Relaxed structures: V2W2CN3

Biaxial strain was applied to V2W2CN3 in the (001) plane. Positive strain is tensile. Indices refer to the conventional cell of the ordered crystal (Pmm2). The atoms and the rest of the lattice relaxed, so that the only stress is the imposed one.

V2W2CN3 (Pmm2), -1% biaxial strain in the (001) plane, relaxed in PBEsol (Quantum ESPRESSO):
{"group": "Pmm2", "cell": {"a": 2.723, "b": 2.791, "c": 9.725}, "sites": [["C", "1a", 0, 0, 0.5863], ["N", "1a", 0, 0, 0.081], ["N", "1b", 0, 0.5, 0.3416], ["N", "1b", 0, 0.5, 0.8274], ["V", "1c", 0.5, 0, 0.7464], ["V", "1d", 0.5, 0.5, 0.5055], ["W", "1c", 0.5, 0, 0.2535], ["W", "1d", 0.5, 0.5, 0.9917]]}

V2W2CN3 (Pmm2), +1% biaxial strain in the (001) plane, relaxed in PBEsol (Quantum ESPRESSO):
{"group": "Pmm2", "cell": {"a": 2.778, "b": 2.847, "c": 9.616}, "sites": [["C", "1a", 0, 0, 0.5859], ["N", "1a", 0, 0, 0.0807], ["N", "1b", 0, 0.5, 0.3398], ["N", "1b", 0, 0.5, 0.8286], ["V", "1c", 0.5, 0, 0.7466], ["V", "1d", 0.5, 0.5, 0.5054], ["W", "1c", 0.5, 0, 0.2537], ["W", "1d", 0.5, 0.5, 0.9926]]}

V2W2CN3 (Pmm2), +2% biaxial strain in the (001) plane, relaxed in PBEsol (Quantum ESPRESSO):
{"group": "Pmm2", "cell": {"a": 2.805, "b": 2.876, "c": 9.565}, "sites": [["C", "1a", 0, 0, 0.5857], ["N", "1a", 0, 0, 0.0806], ["N", "1b", 0, 0.5, 0.3389], ["N", "1b", 0, 0.5, 0.8293], ["V", "1c", 0.5, 0, 0.7467], ["V", "1d", 0.5, 0.5, 0.5054], ["W", "1c", 0.5, 0, 0.2538], ["W", "1d", 0.5, 0.5, 0.993]]}

V2W2CN3 (Pmm2), +2% biaxial strain in the (001) plane, other dimensions held, relaxed in PBEsol (Quantum ESPRESSO):
{"group": "Pmm2", "cell": {"a": 2.805, "b": 2.876, "c": 9.669}, "sites": [["C", "1a", 0, 0, 0.5861], ["N", "1a", 0, 0, 0.0806], ["N", "1b", 0, 0.5, 0.3387], ["N", "1b", 0, 0.5, 0.8298], ["V", "1c", 0.5, 0, 0.7467], ["V", "1d", 0.5, 0.5, 0.5053], ["W", "1c", 0.5, 0, 0.2533], ["W", "1d", 0.5, 0.5, 0.9928]]}
